Relaxed structures from a DFT study of interstitial Ru in AlSb (F-43m)

They can include metastable forms and reference structures, such as a clean host or a free molecule. Learned potentials proposed many of the starting structures, and made any amorphous part.

A periodic cell (Al27RuSb27, charge -3, net moment 1 μB), relaxed in DD-RSH-CAM:
55
Lattice="9.2372 0 -9.2372 0 9.2372 -9.2372 9.2372 9.2372 0" pbc="T T T"
Sb 10.829 10.723 -16.984
Sb 13.923 13.825 -17.031
Sb 17.001 16.869 -17.002
Al 15.466 18.406 -15.464
Al 9.275 12.249 -15.446
Al 12.417 15.299 -15.387
Al 14.45 13.236 -14.462
Sb 17.033 13.79 -13.958
Sb 10.798 7.676 -13.888
Sb 7.734 10.721 -13.901
Sb 10.651 13.854 -13.918
Sb 13.899 17.058 -13.897
Sb 13.843 10.695 -13.831
Ru 13.101 14.611 -13.095
Al 12.38 12.362 -12.361
Al 15.402 15.287 -12.443
Al 9.266 9.206 -12.299
Al 6.192 12.26 -12.339
Sb 7.659 7.64 -10.852
Sb 10.859 16.846 -10.859
Sb 10.788 4.584 -10.793
Sb 13.881 7.673 -10.8
Sb 4.675 10.726 -10.766
Sb 16.987 10.72 -10.833
Sb 10.814 10.81 -10.81
Sb 7.742 13.795 -10.789
Sb 13.945 13.872 -10.647
Al 9.254 6.179 -9.265
Al 12.296 9.202 -9.263
Al 15.444 12.239 -9.277
Al 3.139 12.295 -9.268
Al 6.189 15.336 -9.302
Al 9.313 18.39 -9.315
Al 3.138 6.127 -9.201
Al 6.337 9.277 -9.198
Al 9.195 12.169 -9.192
Sb 7.735 4.565 -7.742
Sb 10.834 7.641 -7.665
Sb 4.69 7.718 -7.734
Sb 13.898 10.716 -7.733
Sb 10.799 13.796 -7.747
Sb 7.545 10.955 -7.537
Al 9.197 9.276 -6.328
Al 6.196 6.125 -6.199
Al 3.137 9.2 -6.17
Al 12.341 12.258 -6.191
Al 9.302 15.332 -6.196
Sb 4.652 4.577 -4.653
Sb 7.735 7.71 -4.687
Sb 10.774 10.72 -4.671
Al 3.127 0.014 -3.119
Al 3.1 6.12 -3.105
Al 9.196 6.124 -3.128
Al 6.173 9.189 -3.133
Al 9.269 12.291 -3.144

A periodic cell (Al27RuSb27, charge +3, net moment 1 μB), relaxed in DD-RSH-CAM:
55
Lattice="9.2372 0 -9.2372 0 9.2372 -9.2372 9.2372 9.2372 0" pbc="T T T"
Sb 10.899 10.721 -16.968
Sb 16.963 16.808 -16.966
Sb 13.842 13.84 -16.886
Al 12.354 15.424 -15.38
Al 9.253 6.132 -15.318
Sb 7.734 10.777 -13.856
Sb 13.847 10.793 -13.854
Sb 13.876 17.139 -13.878
Sb 10.775 7.685 -13.823
Sb 10.598 13.798 -13.835
Sb 16.879 13.843 -13.843
Ru 12.834 14.904 -12.828
Al 9.261 3.136 -12.338
Al 9.238 9.225 -12.31
Al 12.316 12.305 -12.312
Al 15.379 15.422 -12.346
Sb 11.253 16.456 -11.253
Sb 16.965 10.72 -10.907
Sb 10.773 4.635 -10.775
Sb 7.671 7.686 -10.774
Sb 13.822 7.686 -10.775
Sb 10.761 10.769 -10.758
Sb 4.668 10.835 -10.743
Sb 7.657 13.831 -10.735
Sb 13.834 13.792 -10.593
Al 12.334 3.132 -9.265
Al 15.319 6.13 -9.257
Al 9.254 6.182 -9.255
Al 6.305 2.982 -9.227
Al 6.169 9.245 -9.241
Al 12.314 9.227 -9.235
Al 9.243 12.326 -9.234
Al 3.094 6.15 -9.058
Al 9.029 0.204 -9.031
Sb 7.728 4.623 -7.719
Sb 4.671 7.721 -7.655
Sb 10.777 7.684 -7.672
Sb 7.716 10.768 -7.712
Sb 13.861 10.774 -7.728
Sb 10.739 13.832 -7.645
Al 6.294 0.059 -6.285
Al 9.237 2.982 -6.295
Al 3.115 3.091 -6.164
Al 6.168 6.116 -6.159
Al 9.248 9.245 -6.166
Al 6.173 12.285 -6.176
Al 3.103 9.186 -6.099
Sb 7.663 7.725 -4.665
Sb 10.745 10.836 -4.661
Sb 4.624 4.617 -4.62
Al 3.088 0.198 -3.085
Al 6.171 3.093 -3.11
Al 3.082 6.138 -3.081
Al 9.066 6.151 -3.092
Al 6.092 9.187 -3.11

A periodic cell (Al27RuSb27, charge -1, net moment 1 μB), relaxed in HSE06:
55
Lattice="9.2372 0 -9.2372 0 9.2372 -9.2372 9.2372 9.2372 0" pbc="T T T"
Al 12.39 12.32 -18.402
Al 15.398 15.423 -18.408
Sb 10.787 10.797 -16.917
Sb 13.842 13.925 -16.852
Sb 17.02 16.921 -16.913
Al 12.391 9.317 -15.386
Al 15.386 18.397 -15.416
Al 15.397 12.664 -15.049
Sb 7.649 10.732 -13.864
Sb 10.601 13.867 -13.866
Sb 17.418 13.862 -13.859
Sb 13.836 16.843 -13.902
Sb 10.879 7.779 -13.832
Sb 13.83 10.876 -13.784
Ru 13.505 13.862 -13.846
Al 15.395 15.04 -12.666
Al 3.153 9.167 -12.316
Al 9.159 9.158 -12.31
Al 15.393 9.308 -12.297
Al 6.149 12.302 -12.307
Al 12.14 12.312 -12.303
Sb 7.53 7.559 -10.924
Sb 13.831 13.805 -10.868
Sb 10.651 10.74 -10.752
Sb 4.633 10.758 -10.753
Sb 17.011 10.796 -10.788
Sb 10.79 16.922 -10.793
Sb 10.87 4.643 -10.699
Sb 13.883 7.737 -10.742
Sb 7.655 13.862 -10.738
Al 3.153 6.156 -9.308
Al 9.157 6.175 -9.311
Al 15.383 12.295 -9.304
Al 0.046 9.236 -9.237
Al 6.232 9.226 -9.238
Al 12.26 9.236 -9.239
Al 9.167 12.307 -9.168
Sb 10.882 13.834 -7.781
Sb 7.651 4.612 -7.74
Sb 4.626 7.723 -7.714
Sb 10.666 7.719 -7.729
Sb 13.877 10.739 -7.73
Sb 7.547 10.904 -7.58
Al 9.157 3.049 -6.185
Al 3.124 3.053 -6.177
Al 0.255 6.218 -6.224
Al 6.149 6.169 -6.169
Al 12.161 6.168 -6.167
Al 9.165 9.306 -6.179
Sb 4.627 4.619 -4.62
Sb 7.657 7.742 -4.615
Sb 10.872 10.695 -4.636
Al 3.128 6.178 -3.056
Al 9.163 6.187 -3.052
Al 0.236 3.011 -3.017

A periodic cell (Al27RuSb27, charge -1, net moment 1 μB), relaxed in DD-RSH-CAM:
55
Lattice="9.2372 0 -9.2372 0 9.2372 -9.2372 9.2372 9.2372 0" pbc="T T T"
Al 15.399 15.423 -18.41
Sb 10.788 10.797 -16.917
Sb 13.843 13.925 -16.857
Sb 17.02 16.921 -16.913
Al 12.391 9.315 -15.386
Al 15.387 18.4 -15.417
Al 15.391 12.664 -15.049
Sb 7.65 10.734 -13.865
Sb 10.606 13.867 -13.867
Sb 17.416 13.862 -13.859
Sb 13.837 16.849 -13.902
Sb 10.879 7.779 -13.831
Sb 13.831 10.87 -13.783
Ru 13.504 13.863 -13.846
Al 15.389 15.038 -12.667
Al 3.153 9.169 -12.315
Al 9.158 9.157 -12.31
Al 15.394 9.305 -12.296
Al 6.149 12.303 -12.307
Al 12.142 12.311 -12.301
Sb 7.526 7.557 -10.927
Sb 13.832 13.804 -10.863
Sb 10.649 10.739 -10.752
Sb 4.634 10.759 -10.753
Sb 17.011 10.796 -10.787
Sb 10.792 16.922 -10.793
Sb 10.869 4.644 -10.699
Sb 13.883 7.737 -10.742
Sb 7.656 13.862 -10.739
Al 3.154 6.156 -9.306
Al 9.155 6.176 -9.312
Al 15.384 12.294 -9.302
Al 0.047 9.236 -9.237
Al 6.234 9.225 -9.239
Al 12.259 9.236 -9.239
Al 3.152 12.32 -9.166
Al 9.166 12.308 -9.167
Sb 10.882 13.835 -7.781
Sb 7.652 4.612 -7.739
Sb 4.627 7.723 -7.713
Sb 10.664 7.72 -7.73
Sb 13.877 10.74 -7.73
Sb 7.544 10.906 -7.58
Al 3.123 3.053 -6.177
Al 9.159 3.05 -6.184
Al 0.255 6.218 -6.225
Al 6.149 6.169 -6.169
Al 12.164 6.17 -6.168
Al 9.164 9.307 -6.18
Sb 4.626 4.619 -4.62
Sb 7.658 7.741 -4.615
Sb 10.871 10.695 -4.636
Al 3.127 6.178 -3.056
Al 9.166 6.186 -3.052
Al 0.235 3.01 -3.016

A periodic cell (Al27RuSb27, charge -1, atomic moments summing to 0.9 μB), relaxed in r2SCAN+rVV10:
55
Lattice="9.2372 0 -9.2372 0 9.2372 -9.2372 9.2372 9.2372 0" pbc="T T T"
Al 12.393 12.319 -18.398
Al 15.393 15.424 -18.4
Sb 10.786 10.794 -16.918
Sb 17.026 16.917 -16.91
Sb 13.839 13.922 -16.843
Al 12.393 9.319 -15.386
Al 15.384 18.388 -15.416
Al 15.415 12.676 -15.039
Sb 7.644 10.723 -13.865
Sb 10.584 13.865 -13.866
Ru 13.511 13.856 -13.852
Sb 17.45 13.864 -13.857
Sb 13.836 16.832 -13.898
Sb 10.883 7.787 -13.824
Sb 13.825 10.886 -13.787
Al 15.412 15.032 -12.673
Al 3.157 9.161 -12.316
Al 9.154 9.156 -12.305
Al 15.385 9.317 -12.297
Al 6.149 12.297 -12.304
Al 12.128 12.313 -12.301
Sb 7.521 7.554 -10.925
Sb 13.832 13.805 -10.877
Sb 4.633 10.753 -10.75
Sb 17.016 10.797 -10.792
Sb 10.791 16.917 -10.797
Sb 10.874 4.649 -10.69
Sb 13.883 7.742 -10.737
Sb 10.643 10.74 -10.749
Sb 7.647 13.861 -10.733
Al 9.152 6.177 -9.311
Al 15.382 12.292 -9.31
Al 12.395 15.392 -9.313
Al 0.048 9.233 -9.24
Al 6.237 9.227 -9.236
Al 12.254 9.238 -9.236
Al 9.16 12.308 -9.162
Sb 10.887 13.83 -7.788
Sb 7.646 4.61 -7.744
Sb 4.625 7.724 -7.718
Sb 10.66 7.72 -7.727
Sb 13.88 10.735 -7.731
Sb 7.536 10.911 -7.572
Al 9.149 3.043 -6.188
Al 3.128 3.051 -6.178
Al 0.273 6.223 -6.227
Al 6.149 6.172 -6.172
Al 12.151 6.166 -6.164
Al 9.159 9.311 -6.178
Sb 4.633 4.616 -4.62
Sb 7.649 7.748 -4.615
Sb 10.877 10.688 -4.638
Al 3.133 6.179 -3.055
Al 0.253 3.008 -3.011
Al 9.151 6.188 -3.05
